Relaxed structures: BaSnO3

In BaSnO3, one Sn atom in 8 was replaced by Ti, Nb or In. All runs used one cell of 40 atoms, in which the atoms and the lattice relaxed.

Ti substituting for Sn in BaSnO3 (Pm-3m), 1 in 8, relaxed in PBEsol (VASP):
{"group": "Pm-3m", "cell": {"a": 8.233}, "sites": [["Ba", "8g", 0.2482, 0.2482, 0.2482], ["O", "6e", 0, 0, 0.2427], ["O", "6f", 0.2496, 0.5, 0.5], ["O", "12h", 0, 0.2495, 0.5], ["Sn", "1b", 0.5, 0.5, 0.5], ["Sn", "3c", 0, 0.5, 0.5], ["Sn", "3d", 0, 0, 0.5], ["Ti", "1a", 0, 0, 0]]}

Nb substituting for Sn in BaSnO3 (Pm-3m), 1 in 8, spin-polarized, relaxed in PBEsol (VASP):
{"group": "Pm-3m", "cell": {"a": 8.304}, "sites": [["Ba", "8g", 0.2519, 0.2519, 0.2519], ["Nb", "1a", 0, 0, 0], ["O", "6e", 0, 0, 0.2404], ["O", "6f", 0.249, 0.5, 0.5], ["O", "12h", 0, 0.2479, 0.5], ["Sn", "1b", 0.5, 0.5, 0.5], ["Sn", "3c", 0, 0.5, 0.5], ["Sn", "3d", 0, 0, 0.5]]}

In substituting for Sn in BaSnO3 (Pm-3m), 1 in 8, relaxed in PBEsol (VASP):
{"group": "Pm-3m", "cell": {"a": 8.303}, "sites": [["Ba", "8g", 0.2488, 0.2488, 0.2488], ["In", "1a", 0, 0, 0], ["O", "6e", 0, 0, 0.2572], ["O", "6f", 0.2505, 0.5, 0.5], ["O", "12h", 0, 0.2516, 0.5], ["Sn", "1b", 0.5, 0.5, 0.5], ["Sn", "3c", 0, 0.5, 0.5], ["Sn", "3d", 0, 0, 0.5]]}
